Tetragonal MoRuIrAl from first principles

This crystal was modelled from TaRuIrAl (P4mm; itself made from RuAl by substitution) by replacing Ta by Mo.

PBEsol: plane-wave DFT (our DFT code), gave the structure
MACE-MPA-0: machine-learned potential, relaxed for itself
optB88-vdW: plane-wave DFT (VASP), relaxed for itself

Computing times, on virtual CPUs of a shared Intel Xeon (Granite Rapids) server
Method | k-points | One run
PBEsol (our DFT code) | 11×11×6 | 36 s on 1 CPU
optB88-vdW (VASP) | 11×11×6 | not given
MS2 (VASP) | 11×11×6 | not given
MACE-MPA-0 | n/a | under 1 s on 1 CPU
One run is the wall time to compute the 4-atom cell from scratch, at fixed geometry with those k-points, plus any analysis of its bands, orbitals and charges, which differs between methods.

The cell's proportions changed by 26% as it relaxed. The density of states is a broadened average over interpolated bands, and can be 20% or more from the value at the Fermi level itself. The Fermi velocity is from interpolated bands, which at times puts it 10 to 20% too low.

{"space_group": "P4mm (No. 99)", "abc_angstrom": [2.849, 2.849, 6.83], "angles": [90, 90, 90], "sites": [["Al", "1a", 0, 0, 0.5039], ["Ru", "1b", 0.5, 0.5, 0.7361], ["Mo", "1a", 0, 0, 0.9942], ["Ir", "1b", 0.5, 0.5, 0.2658]]}

At 0 K, PBEsol finds no imaginary vibration at the zone centre.

Property | Method and value
Formation energy (eV/atom) | PBEsol gives −0.463, MACE-MPA-0 gives −0.464
Volume per atom (Å³) | PBEsol gives 13.86, MACE-MPA-0 gives 14.17, optB88-vdW gives 14.29
Bulk modulus (GPa) | MACE-MPA-0 gives 278
Density of states at E_F (states/eV per atom) | PBEsol gives 0.60, optB88-vdW gives 0.63
Highest phonon at Γ (cm⁻¹) | PBEsol gives 347, MACE-MPA-0 gives 291
Mean Fermi velocity (10⁵ m/s) | PBEsol gives 5.4, optB88-vdW gives 5.2

It has no band gap in PBEsol, and the states at the Fermi level are mainly Mo d and Ru d.